MoCoNiSi6 (P3m1)

This crystal was built from RuCoNiSi6 (P3m1; itself made from NiSi2 by substitution) by replacing Ru by Mo.

Method
The geometry is from PBEsol (VASP, 450 eV cutoff) under symmetry constraints. Values from the machine-learned potential SevenNet-0 follow a separate relaxation.

Computing times, on virtual CPUs of a shared server
Method | k-points | One run
PBEsol (VASP) | 10×10×4 | 2.7 min on 1 CPU
r2SCAN (VASP) | 10×10×4 | 8.7 min on 2 CPUs
SevenNet-0 | n/a | under 1 s on 1 CPU
One run is the wall time to compute the 9-atom cell from scratch, at fixed geometry with those k-points, plus any analysis of its bands, orbitals and charges, which differs between methods.

A machine-learned potential finds that this structure, once disturbed, distorts and gains at least 16 meV per atom. The density of states is a broadened average over interpolated bands, and can be 20% or more from the value at the Fermi level itself. The properties listed below are for a state with no moment on Co or Ni.

Properties
Formation energy (eV/atom): PBEsol gives −0.361, SevenNet-0 gives −0.427
Volume per atom (Å³): PBEsol gives 13.65, SevenNet-0 gives 13.88
Bulk modulus (GPa): SevenNet-0 gives 174
Density of states at E_F (states/eV per atom): PBEsol gives 0.31

It has no band gap in PBEsol.

Stability
At 0 K, SevenNet-0 finds no imaginary vibration in a supercell of 36 atoms.

Structure
The crystal is trigonal (P3m1). Its primitive cell in JSON:
{"lattice_angstrom": [[1.8411, 0.0, 3.1889], [-3.6822, 0.0, 0.0], [0.0, -10.4596, 0.0]], "species": ["Si", "Si", "Si", "Si", "Si", "Si", "Co", "Ni", "Mo"], "fractional": [[0.6667, 0.3333, 0.871], [0.0, 0.0, 0.7417], [0.3333, 0.6667, 0.5652], [0.6667, 0.3333, 0.4264], [0.0, 0.0, 0.2625], [0.3333, 0.6667, 0.1334], [0.3333, 0.6667, 0.3479], [0.6667, 0.3333, 0.6529], [0.0, 0.0, 0.999]]}